Relaxed structures: Sn2Si3C4Ge

In Sn2Si3C4Ge, one C atom in 16 (next to 3 Si and 1 Sn) was replaced by B, N or P. All runs used one cell of 40 atoms, in which the atoms and the lattice relaxed.

B substituting for C (next to 3 Si and 1 Sn) in Sn2Si3C4Ge (P3m1), 1 in 16, relaxed in PBE:
{"group": "P3m1", "cell": {"a": 6.883, "c": 14.516}, "sites": [["B", "1a", 0, 0, 0.8475], ["C", "1a", 0, 0, 0.267], ["C", "1b", "1/3", "2/3", 0.0594], ["C", "1b", "1/3", "2/3", 0.4345], ["C", "3d", 0.0029, 0.5014, 0.8485], ["C", "3d", 0.3332, 0.1666, 0.437], ["C", "3d", 0.3334, 0.1667, 0.0609], ["C", "3d", 0.5, 0, 0.2669], ["Ge", "1c", "2/3", "1/3", 0.6466], ["Ge", "3d", 0.1695, 0.339, 0.6471], ["Si", "1a", 0, 0, 0.3958], ["Si", "1b", "1/3", "2/3", 0.5643], ["Si", "1c", "2/3", "1/3", 0.8133], ["Si", "3d", 0.0001, 0.5001, 0.3955], ["Si", "3d", 0.1686, 0.3371, 0.8141], ["Si", "3d", 0.3311, 0.1656, 0.5683], ["Sn", "1a", 0, 0, 0.0031], ["Sn", "1b", "1/3", "2/3", 0.2101], ["Sn", "3d", 0.3338, 0.1669, 0.2102], ["Sn", "3d", 0.5005, 0.001, 0.0042]]}

N substituting for C (next to 3 Si and 1 Sn) in Sn2Si3C4Ge (P3m1), 1 in 16, relaxed in PBE:
{"group": "P3m1", "cell": {"a": 6.895, "c": 14.412}, "sites": [["C", "1a", 0, 0, 0.2668], ["C", "1b", "1/3", "2/3", 0.0592], ["C", "1b", "1/3", "2/3", 0.4359], ["C", "3d", 0.0024, 0.5012, 0.8484], ["C", "3d", 0.3329, 0.1665, 0.0588], ["C", "3d", 0.3329, 0.1665, 0.4373], ["C", "3d", 0.5001, 0.0002, 0.2667], ["Ge", "1c", "2/3", "1/3", 0.6466], ["Ge", "3d", 0.1677, 0.3353, 0.6469], ["N", "1a", 0, 0, 0.8482], ["Si", "1a", 0, 0, 0.3971], ["Si", "1b", "1/3", "2/3", 0.5677], ["Si", "1c", "2/3", "1/3", 0.8126], ["Si", "3d", 0.0002, 0.5001, 0.3969], ["Si", "3d", 0.1712, 0.3423, 0.812], ["Si", "3d", 0.3327, 0.1663, 0.5695], ["Sn", "1a", 0, 0, 0.0031], ["Sn", "1b", "1/3", "2/3", 0.2108], ["Sn", "3d", 0.0001, 0.5001, 0.0036], ["Sn", "3d", 0.3332, 0.1666, 0.2106]]}

P substituting for C (next to 3 Si and 1 Sn) in Sn2Si3C4Ge (P3m1), 1 in 16, relaxed in PBE:
{"group": "P3m1", "cell": {"a": 6.961, "c": 14.5}, "sites": [["C", "1a", 0, 0, 0.2679], ["C", "1b", "1/3", "2/3", 0.0592], ["C", "1b", "1/3", "2/3", 0.4333], ["C", "3d", 0.0006, 0.5003, 0.2671], ["C", "3d", 0.0022, 0.5011, 0.8496], ["C", "3d", 0.3342, 0.1671, 0.4376], ["C", "3d", 0.3367, 0.1683, 0.0621], ["Ge", "1c", "2/3", "1/3", 0.65], ["Ge", "3d", 0.169, 0.3379, 0.6419], ["P", "1a", 0, 0, 0.8423], ["Si", "1a", 0, 0, 0.3979], ["Si", "1b", "1/3", "2/3", 0.5629], ["Si", "1c", "2/3", "1/3", 0.8185], ["Si", "3d", 0.0008, 0.5004, 0.3966], ["Si", "3d", 0.1949, 0.3898, 0.8047], ["Si", "3d", 0.3373, 0.1687, 0.5696], ["Sn", "1a", 0, 0, 0.0151], ["Sn", "1b", "1/3", "2/3", 0.2111], ["Sn", "3d", 0.3346, 0.1673, 0.2132], ["Sn", "3d", 0.5007, 0.0014, 0.0047]]}
